SrAgSeBr (P4/nmm)

This crystal was modelled from SrAgSeF (P4/nmm; itself made from SrAgSF by substitution) by replacing F by Br.

Method
GPAW relaxed the cell in PBE, with GPAW's PBE PAW data sets, plane waves to 600 eV, Gaussian smearing of 0.02 eV. That geometry also served for the hybrid HSE06@PBE (GPAW) and r2SCAN (GPAW). A copy was also relaxed with the machine-learned potential PET-MAD-S 1.6.

Computing times, on virtual CPUs of a shared server
Method | k-points | One run
PBE (GPAW) | 6×6×3 | 2.5 min on 2 CPUs
r2SCAN (GPAW) | 6×6×3 | 2.5 min on 4 CPUs
HSE06@PBE (GPAW) | 3×3×2 | 95 s on 2 CPUs
PET-MAD-S 1.6 | n/a | under 1 s on 1 CPU
One run is the wall time to compute the 8-atom cell from scratch, at fixed geometry with those k-points, plus any analysis of its bands, orbitals and charges, which differs between methods.

A machine-learned potential finds that this structure, once disturbed, distorts and gains at least 81 meV per atom. The formation energy's elemental references include the Br2 molecule.

Structure
The crystal is tetragonal (P4/nmm). Its primitive cell in extended XYZ format, in Å:
8
Lattice="4.7777 0 0 0 4.7777 0 0 0 9.3766" pbc="T T T"
Br 2.389 2.389 0
Br 0 0 0
Se 0 2.389 3.208
Se 2.389 0 6.169
Sr 0 2.389 7.419
Sr 2.389 0 1.958
Ag 2.389 2.389 4.688
Ag 0 0 4.688

Properties
Property | Method and value
Band gap (eV) | PBE gives 0.71, HSE06@PBE gives 1.49, r2SCAN gives 1.13
Formation energy (eV/atom) | PBE gives −1.244, PET-MAD-S 1.6 gives −1.465
Volume per atom (Å³) | PBE gives 26.75, PET-MAD-S 1.6 gives 26.20
Bulk modulus (GPa) | PET-MAD-S 1.6 gives 36
Harmonic-mean electron mass (m_e) | PBE gives 0.186
Harmonic-mean hole mass (m_e) | PBE gives 0.55

In PBE the gap is direct; the valence edge is mainly Se p and Ag d; the conduction edge is mainly Se p, Ag s and Se s. PBEsol+D3(BJ) in the program VASP disagrees on the volume per atom, giving 23.53 Å³.

Stability
At 0 K, PBE finds a vibration that is very soft or unstable.